Relaxed structures from a DFT study of interstitial Ta in GeO2 (P42/mnm)

They can include metastable forms and reference structures, such as a clean host or a free molecule. Learned potentials proposed many of the starting structures, and made any amorphous part.

A periodic cell (Ge78O156Ta, charge +4, atomic moments summing to 0.8 μB), relaxed in r2SCAN:
235
Lattice="0 13.235 2.8701 -13.235 0 2.8701 8.8233 4.4117 11.4803" pbc="T T T"
O -5.243 0.876 1.412
O -0.898 5.291 1.443
Ge -2.25 2.363 1.511
O -0.908 0.958 1.611
O 1.345 1.394 2.827
O -7.479 1.402 2.86
O -3.096 1.397 2.877
O -10.115 3.124 2.87
O -5.756 3.064 2.865
O -1.367 3.137 2.914
Ge -4.435 4.424 2.885
Ge -0.015 4.482 2.903
O -3.087 5.747 2.871
O 1.344 5.787 2.88
O -5.753 7.462 2.868
O -1.375 7.456 2.873
Ge -4.438 8.793 2.868
Ge -0.037 8.764 2.873
O -3.103 10.125 2.871
O -1.403 11.754 2.872
O -9.893 0.751 4.176
Ge -6.604 2.235 4.319
Ge -2.222 2.216 4.331
Ge 2.187 2.206 4.322
O -7.952 3.574 4.305
O -3.57 3.554 4.307
O 0.859 3.568 4.302
O -12.39 3.662 4.327
O -9.68 5.27 4.315
O -5.281 5.256 4.318
O -0.863 5.294 4.334
Ge -11.019 6.622 4.309
Ge -6.587 6.604 4.312
Ge -2.234 6.602 4.316
Ge 2.216 6.609 4.321
O -7.923 7.934 4.292
O -3.56 7.953 4.308
O 0.863 7.964 4.312
O -9.627 9.586 4.313
O -5.271 9.66 4.317
O -0.866 9.657 4.309
Ge -2.264 10.92 4.344
Ge -6.61 10.975 4.312
O -3.54 12.367 4.303
Ge -11.011 2.454 4.362
O 0.943 12.307 4.412
O -7.551 1.358 5.699
O -1.35 3.066 5.747
O 3.071 3.053 5.74
Ge -4.407 4.399 5.747
O -7.459 5.767 5.746
O 1.347 5.754 5.748
O -10.153 7.462 5.747
O -5.748 7.458 5.749
O -1.37 7.46 5.747
Ge -8.749 8.725 5.745
O -11.895 10.14 5.74
O -7.491 10.161 5.749
O -10.156 11.764 5.739
O -5.786 11.898 5.728
O -1.338 11.873 5.712
Ta -11.602 13.151 5.74
Ge -4.412 13.247 5.742
Ge -8.648 13.266 5.738
O -10.118 3.081 5.784
O -5.765 3.051 5.753
Ge -8.78 4.449 5.755
Ge 0.002 4.409 5.755
O -3.076 5.747 5.75
O 3.069 7.466 5.754
Ge -4.417 8.784 5.751
Ge -0.034 8.767 5.759
O -3.085 10.149 5.775
O 1.329 10.103 5.792
Ge 0 13.236 5.808
Ge -6.644 2.191 7.17
O -3.552 3.539 7.173
O -7.953 3.56 7.183
O 0.862 3.551 7.182
O 5.283 3.559 7.191
O -5.269 5.25 7.175
O -9.672 5.273 7.184
O -0.861 5.262 7.189
O 3.547 5.257 7.184
Ge -6.586 6.592 7.189
Ge -2.211 6.598 7.185
Ge 2.2 6.604 7.186
O -7.924 7.93 7.196
O -3.55 7.95 7.185
O 0.84 7.934 7.192
O -9.632 9.585 7.17
O -5.27 9.665 7.173
O -0.87 9.671 7.175
O 3.543 9.662 7.164
Ge -6.592 10.998 7.178
Ge -2.199 11.034 7.184
Ge 2.205 11.012 7.2
O -7.982 12.38 7.178
O -3.553 12.386 7.16
O 0.875 12.386 7.185
O -5.297 14.09 7.166
O -0.864 14.104 7.19
Ge -10.98 10.765 7.259
O -5.757 3.047 8.606
O -1.345 3.049 8.608
O 3.066 3.063 8.627
Ge -8.822 4.406 8.619
Ge -4.413 4.388 8.594
Ge -0.004 4.398 8.615
Ge 4.408 4.415 8.614
O -7.471 5.748 8.615
O -3.076 5.742 8.617
O 1.345 5.737 8.632
O 5.733 5.799 8.61
O -5.744 7.466 8.617
O -1.352 7.456 8.621
O 3.061 7.457 8.62
Ge -8.786 8.773 8.635
Ge -4.398 8.82 8.608
Ge -0.015 8.814 8.613
Ge 4.374 8.831 8.6
O -7.492 10.17 8.602
O -3.065 10.179 8.606
O 1.333 10.17 8.611
O -10.154 11.805 8.597
O -5.777 11.891 8.596
O -1.344 11.898 8.602
O 3.06 11.886 8.606
Ge -8.855 13.199 8.618
Ge -4.424 13.234 8.603
Ge -0.006 13.245 8.627
Ge 4.396 13.241 8.604
O -3.079 14.581 8.61
O 1.334 14.59 8.612
O -3.533 3.542 10.038
O -5.269 5.259 10.03
Ge -6.616 6.61 10.029
Ge -2.226 6.606 10.034
Ge 6.574 6.773 9.97
O 0.86 7.97 10.045
O -5.275 9.706 10.016
O -0.859 9.692 10.04
O 3.524 9.69 10.029
Ge -6.635 11.032 10.037
Ge -2.208 11.043 10.036
Ge 2.187 11.044 10.035
O -7.98 12.379 10.038
O -3.567 12.379 10.033
O 0.855 12.382 10.043
O 5.247 12.377 10.034
O -9.726 14.067 10.018
O -5.303 14.083 10.03
O -0.868 14.094 10.047
O 3.532 14.09 10.037
Ge -2.212 15.431 10.042
Ge 2.206 15.448 10.05
O 0.854 3.541 10.054
O -0.893 5.234 10.071
O 3.582 5.28 10.082
Ge 2.177 6.611 10.05
O -7.959 7.956 10.065
O -3.549 7.976 10.056
O 5.22 7.979 10.07
Ge -4.409 4.398 11.416
O -5.766 7.537 11.441
O -1.294 7.485 11.438
Ge -4.427 8.895 11.448
O 5.732 14.561 11.443
Ge 4.348 4.332 11.484
Ge -0.03 4.365 11.469
Ge 7.728 4.654 11.481
O 6.001 5.614 11.483
O -3.065 5.795 11.527
O 1.294 5.757 11.517
O 3.052 7.481 11.466
O 7.485 7.483 11.48
Ge 0.031 8.868 11.467
Ge 4.353 8.881 11.474
O -7.498 10.161 11.47
O -3.066 10.193 11.468
O 1.356 10.184 11.476
O 5.729 10.172 11.473
O -5.785 11.887 11.469
O -1.348 11.895 11.472
O 3.063 11.879 11.47
O 7.445 11.874 11.477
Ge -4.433 13.227 11.466
Ge -0.008 13.236 11.472
Ge 4.377 13.222 11.467
O -7.504 14.588 11.472
O -3.078 14.571 11.471
O 1.338 14.58 11.473
O -5.316 5.363 12.741
Ge 2.215 6.656 12.896
Ge -2.189 6.863 12.86
O 0.866 7.987 12.91
O 5.215 7.977 12.887
O -3.565 8.073 12.895
O -5.31 9.703 12.904
O -0.863 9.687 12.906
O 3.529 9.684 12.926
Ge -6.659 11.043 12.899
Ge -2.206 11.045 12.904
Ge 2.211 11.041 12.907
Ge 6.573 11.033 12.913
O -3.579 12.354 12.899
O 0.874 12.368 12.894
O 5.253 12.376 12.904
O -5.29 14.081 12.909
O -0.852 14.07 12.917
O 3.539 14.083 12.913
O 7.956 14.068 12.913
Ge 6.556 15.332 12.876
Ge -6.617 15.442 12.901
Ge -2.198 15.409 12.883
Ge 2.189 15.416 12.905
O 5.29 16.779 12.926
O -1.065 5.159 13.04
Ge -4.443 8.914 14.349
Ge 0.047 8.882 14.349
O -3.068 10.197 14.35
O 1.362 10.191 14.348
O -1.336 11.88 14.347
Ge -4.452 13.183 14.33
Ge 0.038 13.184 14.324
O -3.076 14.505 14.297
O -3.185 6.141 14.351
O 1.337 14.567 14.356
O -1.327 16.208 14.36
O -5.748 16.276 14.378
O 3.038 16.265 14.358
Ge -2.155 15.174 15.701
O -3.466 16.71 15.68
O -3.553 12.377 15.783
O 0.844 16.785 15.778

A periodic cell (Ge32O64Ta, charge +1), relaxed in r2SCAN:
97
Lattice="0 8.8233 -5.7402 8.8233 0 -5.7402 -8.8233 0 -5.7402" pbc="T T T"
O 0.863 7.908 -15.759
O -1.463 7.639 -14.429
O 3.056 7.506 -14.347
O -0.711 5.597 -13.337
O 0.81 3.523 -13.014
Ge -2.166 6.807 -12.972
Ge 2.237 6.617 -12.925
O -3.612 7.92 -12.896
O 0.836 7.914 -12.927
O 5.261 7.921 -12.922
Ta -1.832 4.005 -12.741
O -2.867 5.576 -11.571
O 3.024 3.083 -11.479
O 1.43 5.764 -11.478
O -5.778 7.527 -11.494
O -1.348 7.488 -11.472
O 3.026 7.48 -11.481
O 7.433 7.503 -11.484
Ge 4.366 8.718 -11.454
Ge -8.781 8.759 -11.438
Ge 0.109 4.516 -11.334
O -1.373 2.994 -11.111
Ge 6.637 6.58 -10.06
Ge -6.568 6.656 -10.08
O -3.597 7.849 -10.092
O 0.843 7.91 -10.06
O -0.805 0.841 -10.023
Ge 2.204 2.189 -10.048
O -3.639 3.491 -10.029
O 0.895 3.549 -9.98
O 5.22 3.506 -10.003
O -5.198 5.348 -10.028
O 3.578 5.299 -10.048
Ge -2.177 6.585 -10.03
Ge 2.211 6.609 -10.016
O 5.178 7.815 -10
Ge -2.268 2.097 -9.927
O -0.777 5.376 -9.881
Ge -8.607 4.493 -8.775
O -7.289 5.726 -8.656
Ge 0.02 0.007 -8.603
O 1.384 1.305 -8.605
O -5.787 3.073 -8.615
O 3.039 3.06 -8.6
Ge -4.398 4.382 -8.586
Ge -0.008 4.369 -8.563
Ge 4.304 4.428 -8.606
O -3.036 5.711 -8.605
O 1.395 5.709 -8.597
O -1.393 7.519 -8.603
O 3.021 7.502 -8.601
Ge -4.427 8.758 -8.637
Ge 0.043 8.753 -8.625
Ge 4.373 8.793 -8.599
O -3.072 1.263 -8.533
O -1.385 3.043 -8.539
O 5.841 5.62 -8.543
O -5.262 0.876 -7.166
O -0.838 0.852 -7.154
O 3.618 0.863 -7.176
Ge -6.646 2.206 -7.183
Ge 2.22 2.158 -7.174
O -3.581 3.5 -7.151
O 0.856 3.5 -7.169
O -5.227 5.281 -7.161
O -0.821 5.292 -7.166
O 3.552 5.348 -7.158
Ge -2.194 6.59 -7.173
Ge 2.191 6.615 -7.174
O 0.856 7.896 -7.163
Ge 6.53 1.645 -7.134
Ge -2.2 2.193 -7.127
O 5.047 3.552 -7.096
Ge 0.023 4.41 -5.78
Ge -4.42 0.019 -5.732
Ge 0.017 0.002 -5.736
O -7.47 1.323 -5.736
O -3.031 1.313 -5.71
O 1.391 1.275 -5.745
O 3.015 3.037 -5.729
O -1.358 3.088 -5.734
Ge -4.405 4.382 -5.728
Ge 4.25 4.405 -5.686
O -3.031 5.7 -5.734
O 1.422 5.718 -5.74
O 5.745 1.106 -5.603
O 0.922 3.523 -4.399
O -0.727 5.387 -4.409
O 3.561 0.836 -4.293
O -5.257 0.861 -4.302
O -0.806 0.884 -4.287
Ge 2.214 2.148 -4.296
Ge -2.171 2.232 -4.301
O -1.273 3.302 -3.066
O -3.03 1.187 -2.982
O 1.372 1.283 -2.874
O -0.754 0.743 -1.422

A periodic cell (Ge32O64Ta, charge +5), relaxed in HSE06:
97
Lattice="0 8.8233 -5.7402 8.8233 0 -5.7402 -8.8233 0 -5.7402" pbc="T T T"
O 1.016 8.1 -15.915
O -1.304 7.437 -14.381
O 1.287 5.792 -14.321
Ge -2.211 6.474 -12.997
O 0.794 3.651 -12.92
O -0.875 5.279 -12.92
Ge 2.214 6.648 -12.907
O -3.465 7.956 -12.938
O 0.866 8.025 -12.93
O 5.265 7.985 -12.92
O 1.243 1.475 -11.48
O -1.354 3.06 -11.481
O 3.012 3.076 -11.481
Ge -0.05 4.468 -11.481
Ge 4.389 4.481 -11.481
O -3.064 5.753 -11.481
O 1.307 5.822 -11.481
O 5.731 5.789 -11.481
O -5.665 7.186 -11.48
O -1.412 7.511 -11.481
O 3.05 7.502 -11.481
Ge -2.781 8.676 -11.481
Ge 8.587 8.796 -11.481
Ge -2.247 2.221 -10.053
O 5.235 3.589 -10.06
Ge 2.214 6.648 -10.054
Ge 6.585 6.617 -10.051
O -0.896 0.842 -10.025
Ge 2.108 2.466 -9.962
O -3.551 3.563 -10.031
O 0.794 3.651 -10.042
O -5.261 5.212 -10.037
O -0.875 5.279 -10.042
O 3.514 5.268 -10.042
Ge -6.631 6.411 -9.993
Ge -2.211 6.473 -9.965
O -3.465 7.955 -10.023
O 0.865 8.025 -10.031
O 5.265 7.985 -10.041
O -5.752 7.449 -8.658
Ge -0.023 0.033 -8.598
Ge 4.419 0.01 -8.584
O -3.086 1.383 -8.574
O 1.291 1.437 -8.611
O -5.765 3.107 -8.633
O -1.346 3.076 -8.634
O 3.057 3.107 -8.588
O 7.477 3.076 -8.587
Ge -4.413 4.414 -8.597
Ge -0.044 4.442 -8.574
Ge 4.41 4.415 -8.624
Ge 8.779 4.441 -8.647
O -3.093 5.75 -8.575
O 1.288 5.793 -8.64
O 5.73 5.751 -8.646
O -1.304 7.437 -8.58
O 3.071 7.449 -8.563
Ge -6.715 2.466 -7.26
O -5.36 0.89 -7.231
O 3.535 0.863 -7.187
Ge 2.217 2.235 -7.172
Ge 6.576 2.221 -7.168
Ge -2.203 2.355 -7.212
O -3.588 3.589 -7.161
O 0.852 3.588 -7.18
O 5.272 3.563 -7.191
O 3.562 5.212 -7.185
O -5.31 5.268 -7.18
O -0.89 5.271 -7.164
Ge 2.193 6.411 -7.228
Ge -2.238 6.617 -7.17
O -0.959 0.815 -7.114
O 1.017 8.101 -7.045
Ge 4.394 0.019 -5.741
Ta -6.161 0.128 -5.741
Ge 0.157 0.092 -5.741
O 5.756 1.347 -5.741
O 1.358 1.419 -5.741
O -3.121 1.523 -5.74
O -1.346 3.095 -5.741
O 3.069 3.065 -5.741
Ge -0.019 4.408 -5.741
Ge 4.431 4.366 -5.74
O 1.307 5.742 -5.74
O -1.375 7.435 -5.741
O -0.96 0.815 -4.368
O -5.358 0.889 -4.251
O 3.535 0.862 -4.295
Ge 2.217 2.235 -4.31
Ge -2.204 2.355 -4.269
O 0.853 3.588 -4.301
O -0.89 5.271 -4.317
Ge -0.024 0.034 -2.884
Ge 4.419 0.011 -2.897
O -3.086 1.382 -2.907
O 1.291 1.437 -2.871
O -0.896 0.842 -1.456

A periodic cell (Ge32O64Ta, charge +4, net moment 1 μB), relaxed in HSE06:
97
Lattice="0 8.8233 -5.7402 8.8233 0 -5.7402 -8.8233 0 -5.7402" pbc="T T T"
O 0.98 7.917 -15.665
O -1.318 7.454 -14.357
O 1.35 5.73 -14.309
Ge 0.021 8.822 -14.275
Ge 4.406 8.795 -14.332
O 0.861 3.635 -12.931
O -0.873 5.261 -12.912
Ge -2.168 6.619 -12.901
Ge 2.219 6.604 -12.895
O -3.535 8.003 -12.919
O 0.892 7.981 -12.896
O 5.302 7.959 -12.913
O 1.255 1.719 -11.476
O -1.322 3.03 -11.475
Ge -4.373 4.387 -11.475
Ge 4.447 4.442 -11.475
Ge -0.014 4.456 -11.475
O -3.072 5.786 -11.475
O 1.346 5.777 -11.475
O 5.751 5.754 -11.475
O -5.705 7.365 -11.475
O 3.082 7.434 -11.475
O -1.341 7.482 -11.475
Ta -7.155 8.74 -11.475
Ge 4.381 8.739 -11.475
O -3.537 3.552 -10.054
Ge 2.219 6.604 -10.055
O 0.891 7.981 -10.054
Ge -2.235 2.314 -9.966
Ge 2.238 2.441 -9.982
O 0.861 3.634 -10.019
O 5.307 3.578 -10.049
O -5.22 5.195 -10.034
O 3.56 5.247 -10.033
O -0.873 5.261 -10.039
Ge -6.545 6.387 -9.954
Ge 6.588 6.542 -10.002
Ge -2.168 6.619 -10.05
O -3.535 8.003 -10.031
O 5.302 7.959 -10.037
O -0.927 0.918 -9.86
Ge 0.021 8.822 -8.675
O -3.132 1.4 -8.563
O 1.369 1.394 -8.63
O 5.691 1.4 -8.647
O -5.685 3.057 -8.64
O -1.351 3.097 -8.576
O 3.138 3.057 -8.57
Ge -4.357 4.407 -8.574
Ge -0.018 4.428 -8.587
Ge 4.466 4.407 -8.636
Ge 8.805 4.428 -8.623
O 1.351 5.73 -8.641
O -3.061 5.76 -8.637
O 5.762 5.76 -8.573
O -5.709 7.399 -8.602
O 3.114 7.399 -8.607
O -1.318 7.454 -8.594
Ge 4.406 8.796 -8.618
Ge 2.279 6.387 -7.255
O 0.979 7.918 -7.285
O 3.583 0.833 -7.159
O -0.855 0.855 -7.154
Ge -2.182 2.223 -7.165
Ge 2.21 2.194 -7.155
Ge 6.588 2.314 -7.244
Ge -6.585 2.44 -7.228
O -3.517 3.578 -7.161
O 0.885 3.577 -7.175
O 5.287 3.552 -7.156
O -5.263 5.246 -7.177
O 3.603 5.195 -7.176
O -0.847 5.27 -7.156
Ge -2.235 6.542 -7.208
O -5.457 0.75 -7.045
Ge -4.219 0.041 -5.735
Ge 0.016 0.008 -5.735
Ge 7.775 0.248 -5.735
O 6.005 1.187 -5.735
O -3.062 1.405 -5.735
O 1.358 1.355 -5.735
O -1.326 3.05 -5.735
O 3.097 3.037 -5.735
O -5.698 3.112 -5.735
Ge 0.006 4.378 -5.735
O 1.38 5.755 -5.735
O -1.4 7.383 -5.735
O -5.458 0.749 -4.426
O 3.583 0.833 -4.311
O -0.855 0.855 -4.316
Ge -2.182 2.223 -4.305
Ge 2.211 2.194 -4.315
O 0.885 3.577 -4.295
O -0.847 5.27 -4.315
O -1.351 3.097 -2.894
O 1.369 1.394 -2.84
O -0.927 0.918 -1.61

A periodic cell (Ge32O64Ta, charge +3), relaxed in HSE06:
97
Lattice="0 8.8233 -5.7402 8.8233 0 -5.7402 -8.8233 0 -5.7402" pbc="T T T"
O 1.057 7.911 -15.628
O -1.308 7.443 -14.352
O 1.349 5.72 -14.299
Ge 4.396 8.795 -14.334
O 0.86 3.644 -12.928
O -0.882 5.256 -12.908
Ge -2.17 6.614 -12.901
Ge 2.227 6.612 -12.891
O -3.524 7.998 -12.921
O 0.892 7.991 -12.9
O 5.291 7.979 -12.918
O 1.312 1.761 -11.476
O -1.32 3.004 -11.475
Ge -4.374 4.375 -11.475
Ge -0.029 4.44 -11.475
Ge 4.46 4.454 -11.475
O -3.074 5.787 -11.475
O 1.344 5.782 -11.475
O 5.744 5.764 -11.475
O -5.695 7.323 -11.475
O 7.376 7.399 -11.475
O -1.338 7.479 -11.475
O 3.092 7.451 -11.475
Ta -7.092 8.762 -11.475
Ge 4.405 8.801 -11.475
Ge 2.227 6.612 -10.059
Ge -2.268 2.254 -10.003
Ge 2.245 2.46 -9.992
O -3.528 3.571 -10.044
O 0.859 3.643 -10.022
O 5.317 3.588 -10.045
O -5.228 5.186 -10.036
O 3.563 5.246 -10.033
O -0.882 5.256 -10.043
Ge -2.17 6.614 -10.049
Ge 6.58 6.577 -10.011
O -3.525 7.997 -10.03
O 0.892 7.991 -10.05
O 5.291 7.979 -10.032
O -1.016 0.853 -9.875
Ge -6.553 6.388 -9.95
O 5.66 1.404 -8.659
O 1.35 5.719 -8.651
O -3.164 1.405 -8.551
O 1.349 1.409 -8.649
O -5.688 3.059 -8.639
O -1.353 3.07 -8.601
O 3.136 3.059 -8.571
O 7.47 3.07 -8.609
Ge -4.351 4.414 -8.579
Ge -0.034 4.421 -8.591
Ge 4.472 4.414 -8.631
Ge 8.789 4.42 -8.619
O -3.064 5.776 -8.631
O 5.759 5.776 -8.579
O -5.681 7.378 -8.594
O -1.308 7.444 -8.599
O 3.142 7.378 -8.616
Ge 4.396 8.795 -8.616
Ge 0.013 0.004 -8.549
Ge 2.27 6.388 -7.26
O 1.056 7.912 -7.322
O 3.538 0.826 -7.178
O -0.861 0.852 -7.157
Ge -2.183 2.23 -7.176
Ge 2.2 2.191 -7.16
Ge 6.555 2.253 -7.207
Ge -6.577 2.459 -7.219
O -3.506 3.588 -7.165
O 0.874 3.573 -7.177
O 5.295 3.571 -7.166
O -5.26 5.246 -7.178
O 3.595 5.186 -7.175
O -0.859 5.27 -7.16
Ge -2.243 6.577 -7.2
O -5.432 0.749 -7.052
Ge -4.198 0.034 -5.735
Ge 0.014 0.005 -5.735
Ge 8.15 0.152 -5.735
O 5.814 1.306 -5.735
O -3.056 1.411 -5.735
O 1.341 1.362 -5.735
O 3.089 3.031 -5.735
O -5.662 3.126 -5.735
O -1.327 3.051 -5.735
Ge -0.002 4.389 -5.735
O 1.364 5.748 -5.735
O -5.433 0.749 -4.419
O 3.538 0.826 -4.292
O -0.861 0.852 -4.313
Ge -2.182 2.229 -4.294
Ge 2.2 2.191 -4.31
O 0.874 3.573 -4.293
O -0.859 5.269 -4.31
Ge 0.013 0.004 -2.921
O 1.349 1.409 -2.821
O -1.016 0.853 -1.594

A periodic cell (Ge32O64Ta, charge +2, net moment 1 μB), relaxed in HSE06:
97
Lattice="0 8.8233 -5.7402 8.8233 0 -5.7402 -8.8233 0 -5.7402" pbc="T T T"
O 1.033 7.864 -15.603
O 1.369 5.7 -14.292
O -1.32 7.443 -14.345
Ge 0.031 8.81 -14.31
Ge 4.387 8.802 -14.342
O 0.847 3.65 -12.931
O -0.886 5.263 -12.905
Ge -2.179 6.614 -12.902
Ge 2.23 6.611 -12.892
O -3.521 7.995 -12.921
O 0.89 7.981 -12.893
O 5.284 7.988 -12.92
O 1.36 1.799 -11.476
O -1.326 3.007 -11.475
Ge -0.032 4.438 -11.475
O -3.078 5.783 -11.475
O 1.352 5.774 -11.475
O 5.753 5.768 -11.475
O -5.666 7.271 -11.474
O 7.367 7.425 -11.475
O -1.346 7.479 -11.475
O 3.093 7.455 -11.475
Ta -7.071 8.744 -11.475
Ge 4.405 8.809 -11.475
Ge 2.23 6.611 -10.058
O 0.89 7.981 -10.057
Ge -2.271 2.248 -10.004
Ge 2.239 2.459 -10.007
O -3.532 3.571 -10.044
O 0.846 3.649 -10.02
O 5.327 3.591 -10.041
O -5.238 5.18 -10.028
O -0.885 5.263 -10.045
O 3.579 5.259 -10.034
Ge -6.561 6.409 -9.956
Ge -2.179 6.614 -10.048
Ge 6.584 6.595 -10.013
O -3.521 7.995 -10.029
O 5.284 7.988 -10.029
O -1.037 0.848 -9.879
O 1.35 1.404 -8.653
O 5.655 1.407 -8.661
O 1.37 5.699 -8.658
O -5.695 3.063 -8.631
O -1.355 3.073 -8.604
O 3.127 3.063 -8.58
O 7.468 3.073 -8.607
Ge -4.355 4.415 -8.579
Ge -0.034 4.426 -8.592
Ge 4.468 4.415 -8.63
Ge 8.789 4.427 -8.618
O -3.065 5.776 -8.625
O 5.758 5.776 -8.585
O -5.678 7.383 -8.588
O -1.321 7.443 -8.605
O 3.145 7.383 -8.621
Ge 0.03 8.81 -8.64
Ge 4.386 8.802 -8.608
O -3.168 1.407 -8.549
Ge 2.262 6.41 -7.254
O 1.031 7.864 -7.347
O -0.853 0.847 -7.166
O 3.532 0.832 -7.179
Ge -2.177 2.224 -7.178
Ge 2.193 2.191 -7.166
Ge 6.552 2.248 -7.206
Ge -6.584 2.461 -7.204
O -3.496 3.591 -7.169
O 0.865 3.566 -7.179
O 5.291 3.571 -7.166
O 3.585 5.181 -7.182
O -5.244 5.259 -7.176
O -0.858 5.276 -7.162
Ge -2.24 6.595 -7.197
O -5.412 0.754 -7.059
Ge -4.205 0.024 -5.735
Ge 0.011 0.003 -5.735
Ge 8.212 0.162 -5.735
O 5.782 1.329 -5.735
O -3.047 1.401 -5.735
O 1.339 1.36 -5.735
O 3.08 3.032 -5.735
O -1.325 3.051 -5.735
O -5.638 3.155 -5.735
Ge 0.001 4.395 -5.735
Ge 4.436 4.38 -5.735
Ge -4.351 4.458 -5.735
O 1.358 5.729 -5.735
O -5.412 0.753 -4.412
O -0.853 0.847 -4.305
O 3.532 0.832 -4.291
Ge -2.177 2.224 -4.292
Ge 2.193 2.191 -4.304
O 0.864 3.566 -4.29
O -0.858 5.275 -4.308
O 1.35 1.404 -2.817
O -1.038 0.848 -1.591

A periodic cell (Ge32O64Ta, charge +1), relaxed in HSE06:
97
Lattice="0 8.8233 -5.7402 8.8233 0 -5.7402 -8.8233 0 -5.7402" pbc="T T T"
O 1.108 7.972 -15.56
O -1.322 7.424 -14.355
O 1.331 5.775 -14.328
Ge -0.009 8.812 -14.251
O 0.889 3.806 -12.988
O -0.917 5.264 -12.919
Ge -2.19 6.595 -12.909
Ge 2.218 6.613 -12.892
O -3.503 7.96 -12.932
O 0.862 7.954 -12.861
O 5.311 7.975 -12.893
O -1.342 3.023 -11.49
Ge -0.04 4.445 -11.502
Ge 4.408 4.41 -11.478
O -3.072 5.766 -11.479
O 1.336 5.781 -11.464
O 5.719 5.755 -11.474
O -5.729 7.379 -11.475
O -1.323 7.441 -11.477
O 3.089 7.448 -11.468
Ge -4.114 8.777 -11.453
Ge 4.401 8.812 -11.465
O 7.396 7.407 -11.444
Ge -0.007 8.814 -11.445
O -3.533 3.585 -10.055
O -5.235 5.226 -10.051
Ge -2.281 2.243 -10.004
Ge 2.045 2.327 -9.97
O 0.786 3.624 -10.048
O 5.274 3.561 -10.04
O -0.888 5.245 -10.045
O 3.535 5.243 -10.034
Ge -6.564 6.462 -9.968
Ge -2.13 6.599 -10.029
Ge 2.213 6.614 -10.049
Ge 6.538 6.583 -10.013
O -3.408 7.917 -10.005
O 0.881 7.973 -10.037
O 5.272 7.987 -10.016
O -1.047 0.847 -9.863
O -5.678 3.09 -8.703
O 5.68 1.396 -8.642
O 3.043 3.027 -8.597
O -1.368 3.07 -8.591
O 7.475 3.064 -8.599
Ge -4.347 4.441 -8.595
Ge -0.038 4.425 -8.583
Ge 4.392 4.386 -8.632
Ge 8.771 4.463 -8.646
O 1.331 5.739 -8.633
O -3.044 5.759 -8.606
O 5.726 5.754 -8.589
O -5.643 7.363 -8.564
O -1.264 7.411 -8.569
O 3.121 7.401 -8.615
Ge -4.378 8.763 -8.587
Ge 4.361 8.822 -8.591
O -3.176 1.409 -8.546
O 1.193 1.394 -8.421
Ge -6.593 2.552 -7.296
O 3.548 0.815 -7.175
Ge -2.193 2.222 -7.164
Ge 6.554 2.233 -7.196
O -3.524 3.579 -7.168
O 0.862 3.605 -7.163
O 5.252 3.557 -7.182
O 3.542 5.217 -7.176
O -5.267 5.25 -7.19
O -0.877 5.265 -7.151
Ge 2.204 6.498 -7.22
Ge -2.224 6.589 -7.177
O 1.047 7.989 -7.246
O -0.939 0.797 -7.116
Ge 2.189 2.18 -7.148
O -5.35 0.742 -7.047
O -7.778 1.691 -6.395
O -5.742 3.136 -5.789
Ge 4.434 4.408 -5.752
Ge 8.276 0.135 -5.706
O 5.763 1.343 -5.724
O -3.038 1.395 -5.723
O 1.322 1.357 -5.735
O 3.076 3.042 -5.749
O -1.336 3.056 -5.725
Ge -0.003 4.41 -5.735
O 1.331 5.78 -5.719
Ta -6.96 0.214 -5.573
O -5.191 0.6 -4.379
Ge 2.189 2.196 -4.355
O -0.876 0.827 -4.284
O 3.543 0.84 -4.304
Ge -2.183 2.222 -4.282
O 0.863 3.608 -4.309
O -0.898 5.272 -4.317
O 1.361 1.423 -2.97
Ge 0.069 0.025 -2.865
O -1.082 0.778 -1.557
